Crystal record: HfTiMo2O8 (P2)

This crystal was modelled from HfTiV2O8 (P2; itself made from TiO2 by substitution) by replacing V by Mo.

How was it computed?
The geometry is from PBE (VASP, 520 eV cutoff) under symmetry constraints. Values from the machine-learned potential MACE-MPA-0 follow a separate relaxation.

Computing times, on virtual CPUs of a shared server
Method | k-points | One run
PBE (VASP) | 7×6×7 | 3.7 min on 16 CPUs
MACE-MPA-0 | n/a | under 1 s on 1 CPU
One run is the wall time to compute the 12-atom cell from scratch, at fixed geometry with those k-points, plus any analysis of its bands, orbitals and charges, which differs between methods.

The density of states is a broadened average over interpolated bands, and can be 20% or more from the value at the Fermi level itself. PBE often misses the gap of magnetic compounds like this one. Bulk HfTiMo2O8 was computed with parallel spins. At its relaxed geometry under PBE, one antiparallel start ends about 115 meV per magnetic atom higher, and no other order was tried.

Where are the atoms?
The crystal is monoclinic, P2 (No. 3), with a = 5.582 Å, b = 5.587 Å, c = 5.702 Å, β = 119.1°. Its sites are O 2e (0.786, 0.258, 0.074), 2e (0.208, 0.992, 0.413), 2e (0.297, 0.753, 0.089), 2e (0.301, 0.500, 0.594); Ti 1c (1/2, 0.498, 0); Mo 1a (0, 0.002, 0), 1d (1/2, 0.744, 1/2); Hf 1b (0, 0.250, 1/2).

What does the calculation predict?
Formation energy (eV/atom): PBE gives −2.465
Spin moment per atom (μB): PBE gives 0.32
Volume per atom (Å³): PBE gives 12.95, MACE-MPA-0 gives 13.40
Bulk modulus (GPa): MACE-MPA-0 gives 148
Density of states within 0.4 eV of E_F (states/eV per atom): PBE gives 0.43

It has no band gap in PBE, and the states at the Fermi level are mainly Mo d.

What is known of its stability?
At 0 K, MACE-MPA-0 finds no imaginary vibration at the zone centre.